Relaxed structures: NbMo3

In NbMo3, every Nb atom was replaced by Ti or Ta. Each began in the structure of NbMo3, and the atoms and the lattice relaxed within its symmetry.

TiMo3 (Cmmm), relaxed in PBEsol (VASP):
{"group": "Cmmm", "cell": {"a": 3.131, "b": 4.473, "c": 8.783}, "sites": [["Mo", "2c", 0, 0.5, 0.5], ["Mo", "4k", 0, 0, 0.2516], ["Ti", "2b", 0, 0.5, 0]]}
